Relaxed structures: ZnTe

In ZnTe, one Te atom in 16 was replaced by Se or Sb. All runs used one cell of 32 atoms, in which the atoms and the lattice relaxed.

Se substituting for Te in ZnTe (F-43m), 1 in 16, relaxed in LDA (VASP):
{"group": "I-43m", "cell": {"a": 11.958}, "sites": [["Se", "2a", 0, 0, 0], ["Te", "6b", 0, 0, 0.5], ["Te", "24g", 0.0002, 0.2481, 0.7519], ["Zn", "8c", 0.1185, 0.1185, 0.8815], ["Zn", "24g", 0.125, 0.374, 0.626]]}

Sb substituting for Te in ZnTe (F-43m), 1 in 16, relaxed in LDA (VASP):
{"group": "I-43m", "cell": {"a": 11.999}, "sites": [["Sb", "2a", 0, 0, 0], ["Te", "6b", 0, 0, 0.5], ["Te", "24g", 0.0008, 0.25, 0.75], ["Zn", "8c", 0.1221, 0.1221, 0.8779], ["Zn", "24g", 0.1249, 0.1249, 0.3744]]}
